Relaxed structures: InGa4AlP6

One point defect at a time was put into InGa4AlP6: P vacancy (site 1 of 6); Ga vacancy (site 2 of 4); Al-on-Ga antisite (site 4 of 4). The perfect cell has 24 atoms. Its lattice was held, and the atoms relaxed.

InGa4AlP6 (Pmm2), relaxed in r2SCAN+rVV10:
{"group": "Pmm2", "cell": {"a": 3.894, "b": 3.898, "c": 16.586}, "sites": [["Al", "1c", 0.5, 0, 0.3245], ["Ga", "1b", 0, 0.5, 0.1617], ["Ga", "1b", 0, 0.5, 0.8379], ["Ga", "1c", 0.5, 0, 0.676], ["Ga", "1c", 0.5, 0, 0.9998], ["In", "1b", 0, 0.5, 0.5004], ["P", "1a", 0, 0, 0.243], ["P", "1a", 0, 0, 0.5958], ["P", "1a", 0, 0, 0.9188], ["P", "1d", 0.5, 0.5, 0.0806], ["P", "1d", 0.5, 0.5, 0.4047], ["P", "1d", 0.5, 0.5, 0.7569]]}

A neutral P vacancy (site 1 of 6) in InGa4AlP6 (Pmm2), 24-atom cell, relaxed in r2SCAN:
23
Lattice="-3.9084 3.9034 0 3.9084 3.9034 0 0 -3.9034 -16.6377" pbc="T T T"
Ga -0.144 -0.004 -16.583
Ga 3.721 -0.004 -16.512
P -0.25 -1.909 -15.164
P -0.25 1.901 -15.164
Ga -2.234 1.884 -13.763
Ga 1.675 2.012 -13.763
P 2.09 -0.004 -12.594
Ga 0.543 3.9 -11.94
Ga 0.594 -0.004 -10.857
P 0.159 -2.108 -10.067
P 0.159 2.1 -10.067
In -1.809 1.942 -8.415
In 2.099 1.954 -8.415
P -1.948 3.9 -6.8
P 1.982 3.9 -6.791
Al -0.001 -0.004 -5.42
Al -0.01 3.9 -5.439
P -0.065 1.954 -4.05
P -0.065 5.845 -4.05
Ga 1.867 1.941 -2.664
Ga -2.041 1.954 -2.664
P -2.111 3.9 -1.28
P 1.824 3.9 -1.298

A neutral P vacancy (site 1 of 6) in InGa4AlP6 (Pmm2), 24-atom cell, relaxed in PBEsol:
23
Lattice="-3.9005 3.8974 0 3.9005 3.8974 0 0 -3.8974 -16.5641" pbc="T T T"
Ga -0.137 -0.004 -16.502
Ga 3.715 -0.004 -16.425
P -0.248 -1.905 -15.083
P -0.248 1.898 -15.083
Ga -2.225 1.872 -13.684
Ga 1.676 2.018 -13.684
P 2.107 -0.004 -12.529
Ga 0.566 3.894 -11.894
Ga 0.593 -0.004 -10.802
P 0.145 -2.123 -10.041
P 0.145 2.116 -10.041
In -1.818 1.943 -8.393
In 2.082 1.947 -8.393
P -1.95 3.894 -6.783
P 1.977 3.894 -6.78
Al -0.004 -0.004 -5.402
Al -0.01 3.894 -5.425
P -0.068 1.953 -4.032
P -0.068 5.835 -4.032
Ga 1.863 1.937 -2.65
Ga -2.038 1.953 -2.65
P -2.107 3.894 -1.265
P 1.824 3.894 -1.289

A neutral P vacancy (site 1 of 6) in InGa4AlP6 (Pmm2), 24-atom cell, relaxed in r2SCAN+rVV10:
23
Lattice="-3.8978 3.894 0 3.8978 3.894 0 0 -3.894 -16.5865" pbc="T T T"
Ga -0.137 -0.004 -16.528
Ga 3.712 -0.004 -16.452
P -0.244 -1.903 -15.111
P -0.244 1.895 -15.111
Ga -2.221 1.871 -13.712
Ga 1.677 2.015 -13.712
P 2.092 -0.004 -12.555
Ga 0.554 3.89 -11.906
Ga 0.584 -0.004 -10.831
P 0.15 -2.108 -10.048
P 0.15 2.1 -10.048
In -1.811 1.939 -8.397
In 2.087 1.947 -8.397
P -1.948 3.89 -6.783
P 1.973 3.89 -6.778
Al -0.005 -0.004 -5.404
Al -0.012 3.89 -5.425
P -0.066 1.95 -4.035
P -0.066 5.83 -4.035
Ga 1.862 1.936 -2.652
Ga -2.035 1.951 -2.652
P -2.105 3.89 -1.269
P 1.822 3.89 -1.292

A neutral Ga vacancy (site 2 of 4) in InGa4AlP6 (Pmm2), 24-atom cell, relaxed in r2SCAN:
23
Lattice="-3.9084 3.9034 0 3.9084 3.9034 0 0 -3.9034 -16.6377" pbc="T T T"
Ga 0 0 -16.563
Ga 0 3.903 -16.563
P 0.099 -1.952 -15.253
P -0.099 1.952 -15.253
Ga -1.954 1.952 -13.811
P -1.954 -0.079 -12.663
P 1.954 0.079 -12.663
Ga 0 0 -11.329
Ga 0 3.903 -11.329
P 0.01 -1.952 -9.947
P -0.01 1.952 -9.947
In -1.954 1.952 -8.353
In 1.954 1.952 -8.365
P -1.954 3.905 -6.742
P 1.954 3.902 -6.742
Al 0 0 -5.401
Al 0 3.903 -5.401
P 0.007 1.952 -4.031
P -0.007 5.855 -4.031
Ga -1.954 1.952 -2.684
Ga 1.954 1.952 -2.652
P -1.954 3.888 -1.314
P 1.954 3.919 -1.314

A neutral Ga vacancy (site 2 of 4) in InGa4AlP6 (Pmm2), 24-atom cell, relaxed in PBEsol:
23
Lattice="-3.9005 3.8974 0 3.9005 3.8974 0 0 -3.8974 -16.5641" pbc="T T T"
Ga 0 0 -16.434
Ga 0 3.897 -16.434
P -0.005 -1.949 -15.101
P 0.005 1.949 -15.101
Ga -1.95 1.949 -13.793
P -1.95 -0.121 -12.682
P 1.95 0.121 -12.682
Ga 0 0 -11.329
Ga 0 3.897 -11.329
P 0.021 -1.949 -9.946
P -0.021 1.949 -9.946
In 1.95 1.949 -8.368
In -1.95 1.949 -8.33
P -1.95 3.907 -6.732
P 1.95 3.888 -6.732
Al 0 0 -5.376
Al 0 3.897 -5.376
P 0 1.949 -3.996
P 0 5.846 -3.996
Ga -1.95 1.949 -2.624
Ga 1.95 1.949 -2.623
P -1.95 3.9 -1.263
P 1.95 3.895 -1.263

A neutral Ga vacancy (site 2 of 4) in InGa4AlP6 (Pmm2), 24-atom cell, relaxed in r2SCAN+rVV10:
23
Lattice="-3.8978 3.894 0 3.8978 3.894 0 0 -3.894 -16.5865" pbc="T T T"
Ga 0 0 -16.485
Ga 0 3.894 -16.485
P 0.035 -1.947 -15.166
P -0.035 1.947 -15.166
Ga -1.949 1.947 -13.81
P -1.949 -0.086 -12.656
P 1.949 0.086 -12.656
Ga 0 0 -11.318
Ga 0 3.894 -11.318
P 0.014 -1.947 -9.938
P -0.014 1.947 -9.938
In 1.949 1.947 -8.356
In -1.949 1.947 -8.335
P -1.949 3.899 -6.728
P 1.949 3.889 -6.728
Al 0 0 -5.382
Al 0 3.894 -5.382
P 0.003 1.947 -4.009
P -0.003 5.841 -4.009
Ga -1.949 1.947 -2.649
Ga 1.949 1.947 -2.635
P -1.949 3.889 -1.288
P 1.949 3.899 -1.288

A neutral Al-on-Ga antisite (site 4 of 4) in InGa4AlP6 (Pmm2), 24-atom cell, relaxed in r2SCAN:
24
Lattice="-3.9084 3.9034 0 3.9084 3.9034 0 0 -3.9034 -16.6377" pbc="T T T"
Ga 0 0 -16.631
Ga 0 3.903 -16.631
P 0.001 -1.952 -15.284
P -0.001 1.952 -15.284
Ga -1.954 1.952 -13.938
Ga 1.954 1.952 -13.94
P -1.954 -0.001 -12.592
P 1.954 0.001 -12.592
Ga 0 0 -11.245
Ga 0 3.903 -11.245
P 0.001 -1.952 -9.91
P -0.001 1.952 -9.91
In -1.954 1.952 -8.324
In 1.954 1.952 -8.329
P -1.954 3.906 -6.735
P 1.954 3.901 -6.735
Al 0 0 -5.403
Al 0 3.903 -5.403
P -0.001 1.952 -4.046
P 0.001 5.855 -4.046
Ga -1.954 1.952 -2.69
Al 1.954 1.952 -2.695
P -1.954 3.903 -1.341
P 1.954 3.904 -1.341

A neutral Al-on-Ga antisite (site 4 of 4) in InGa4AlP6 (Pmm2), 24-atom cell, relaxed in PBEsol:
24
Lattice="-3.9005 3.8974 0 3.9005 3.8974 0 0 -3.8974 -16.5641" pbc="T T T"
Ga 0 0 -16.556
Ga 0 3.897 -16.556
P 0.002 -1.949 -15.215
P -0.002 1.949 -15.215
Ga -1.95 1.949 -13.874
Ga 1.95 1.949 -13.877
P -1.95 -0.001 -12.534
P 1.95 0.001 -12.534
Ga 0 0 -11.193
Ga 0 3.897 -11.193
P 0.002 -1.949 -9.865
P -0.002 1.949 -9.865
In -1.95 1.949 -8.288
In 1.95 1.949 -8.295
P -1.95 3.901 -6.712
P 1.95 3.894 -6.712
Al 0 0 -5.382
Al 0 3.897 -5.382
P -0.004 1.949 -4.029
P 0.004 5.846 -4.029
Ga -1.95 1.949 -2.677
Al 1.95 1.949 -2.683
P -1.95 3.895 -1.334
P 1.95 3.899 -1.334

A neutral Al-on-Ga antisite (site 4 of 4) in InGa4AlP6 (Pmm2), 24-atom cell, relaxed in r2SCAN+rVV10:
24
Lattice="-3.8978 3.894 0 3.8978 3.894 0 0 -3.894 -16.5865" pbc="T T T"
Ga 0 0 -16.578
Ga 0 3.894 -16.578
P 0.002 -1.947 -15.235
P -0.002 1.947 -15.235
Ga -1.949 1.947 -13.894
Ga 1.949 1.947 -13.897
P -1.949 -0.001 -12.554
P 1.949 0.001 -12.554
Ga 0 0 -11.212
Ga 0 3.894 -11.212
P 0.001 -1.947 -9.883
P -0.001 1.947 -9.883
In -1.949 1.947 -8.301
In 1.949 1.947 -8.306
P -1.949 3.896 -6.716
P 1.949 3.892 -6.716
Al 0 0 -5.387
Al 0 3.894 -5.387
P -0.002 1.947 -4.032
P 0.002 5.841 -4.032
Ga -1.949 1.947 -2.679
Al 1.949 1.947 -2.684
P -1.949 3.893 -1.335
P 1.949 3.895 -1.335
